Relaxed structures: WRuSi

In WRuSi, one Si atom in 9 (3-fold site) was replaced by Al, Ge or As. All runs used one cell of 27 atoms, in which the atoms and the lattice relaxed.

WRuSi (P31m), relaxed in r2SCAN:
{"group": "P31m", "cell": {"a": 6.166, "c": 3.808}, "sites": [["Ru", "3c", 0, 0.2537, 0.9993], ["Si", "1a", 0, 0, 0.4993], ["Si", "2b", "1/3", "2/3", 0.0008], ["W", "3c", 0, 0.5784, 0.5005]]}

WRuSi (P31m), relaxed in PBEsol:
{"group": "P31m", "cell": {"a": 6.118, "c": 3.836}, "sites": [["Ru", "3c", 0, 0.2524, 0.9998], ["Si", "1a", 0, 0, 0.4998], ["Si", "2b", "1/3", "2/3", 0.0002], ["W", "3c", 0, 0.5767, 0.5001]]}

Al substituting for Si (3-fold site) in WRuSi (P31m), 1 in 9, relaxed in r2SCAN:
{"group": "R3", "cell": {"a": 10.771, "c": 11.286}, "sites": [["Al", "3a", 0, 0, 0.3361], ["Ru", "9b", 0.1648, 0.4126, 0.9991], ["Ru", "9b", 0.1685, 0.4184, 0.3325], ["Ru", "9b", 0.1708, 0.4186, 0.6655], ["Si", "3a", 0, 0, 0.0015], ["Si", "3a", 0, 0, 0.6651], ["Si", "9b", 0, 0.668, 0.3344], ["Si", "9b", 0.0001, 0.3343, 0.4989], ["W", "9b", 0.053, 0.8605, 0.8323], ["W", "9b", 0.0532, 0.8585, 0.1677], ["W", "9b", 0.0547, 0.8577, 0.502]]}

Al substituting for Si (3-fold site) in WRuSi (P31m), 1 in 9, relaxed in PBEsol:
{"group": "R3", "cell": {"a": 10.656, "c": 11.442}, "sites": [["Al", "3a", 0, 0, 0.3351], ["Ru", "9b", 0.164, 0.4121, 0.9993], ["Ru", "9b", 0.1675, 0.4181, 0.3335], ["Ru", "9b", 0.1698, 0.4178, 0.6662], ["Si", "3a", 0, 0, 0.001], ["Si", "3a", 0, 0, 0.6648], ["Si", "9b", 0.0002, 0.3331, 0.1663], ["Si", "9b", 0.0007, 0.6684, 0.3337], ["W", "9b", 0.0512, 0.8572, 0.1667], ["W", "9b", 0.052, 0.8603, 0.8327], ["W", "9b", 0.0525, 0.8565, 0.5013]]}

Ge substituting for Si (3-fold site) in WRuSi (P31m), 1 in 9, relaxed in r2SCAN:
{"group": "R3", "cell": {"a": 10.714, "c": 11.42}, "sites": [["Ge", "3a", 0, 0, 0.0008], ["Ru", "9b", 0.1659, 0.4132, 0.6663], ["Ru", "9b", 0.1685, 0.4184, 0.0001], ["Ru", "9b", 0.1705, 0.4182, 0.333], ["Si", "3a", 0, 0, 0.3331], ["Si", "3a", 0, 0, 0.6665], ["Si", "9b", 0.0005, 0.3338, 0.4998], ["Si", "9b", 0.0011, 0.6689, 0.0002], ["W", "9b", 0.0522, 0.8565, 0.8309], ["W", "9b", 0.0529, 0.8603, 0.4997], ["W", "9b", 0.0538, 0.8572, 0.1697]]}

Ge substituting for Si (3-fold site) in WRuSi (P31m), 1 in 9, relaxed in PBEsol:
{"group": "R3", "cell": {"a": 10.631, "c": 11.502}, "sites": [["Ge", "3a", 0, 0, 0.3336], ["Ru", "9b", 0.165, 0.4125, 0.9998], ["Ru", "9b", 0.1677, 0.4181, 0.3335], ["Ru", "9b", 0.1697, 0.4176, 0.6667], ["Si", "3a", 0, 0, 0.0003], ["Si", "3a", 0, 0, 0.666], ["Si", "9b", 0.0001, 0.3334, 0.8333], ["Si", "9b", 0.0005, 0.6654, 0], ["W", "9b", 0.0514, 0.8562, 0.1649], ["W", "9b", 0.0516, 0.8598, "5/6"], ["W", "9b", 0.0524, 0.8567, 0.5018]]}

As substituting for Si (3-fold site) in WRuSi (P31m), 1 in 9, relaxed in r2SCAN:
{"group": "R3", "cell": {"a": 10.669, "c": 11.527}, "sites": [["As", "3a", 0, 0, 0.3327], ["Ru", "9b", 0.1685, 0.4166, 0.9993], ["Ru", "9b", 0.1686, 0.4182, 0.3341], ["Ru", "9b", 0.1697, 0.4178, 0.6671], ["Si", "3a", 0, 0, 0.6677], ["Si", "3a", 0, 0, 0.9991], ["Si", "9b", 0.0007, 0.3336, 0.1668], ["Si", "9b", 0.0011, 0.6652, 0.9998], ["W", "9b", 0.0523, 0.8545, 0.1616], ["W", "9b", 0.0524, 0.8594, 0.8339], ["W", "9b", 0.0533, 0.8566, 0.5042]]}

As substituting for Si (3-fold site) in WRuSi (P31m), 1 in 9, relaxed in PBEsol:
{"group": "R3", "cell": {"a": 10.61, "c": 11.55}, "sites": [["As", "3a", 0, 0, 0.3328], ["Ru", "9b", 0.1675, 0.4158, 0.9994], ["Ru", "9b", 0.168, 0.4178, 0.3339], ["Ru", "9b", 0.1689, 0.4174, 0.667], ["Si", "3a", 0, 0, 0.6674], ["Si", "3a", 0, 0, 0.9996], ["Si", "9b", 0.0004, 0.3335, 0.1668], ["Si", "9b", 0.0007, 0.6654, 0.9999], ["W", "9b", 0.0516, 0.8591, 0.8339], ["W", "9b", 0.0519, 0.8548, 0.1626], ["W", "9b", 0.0525, 0.8567, 0.5033]]}
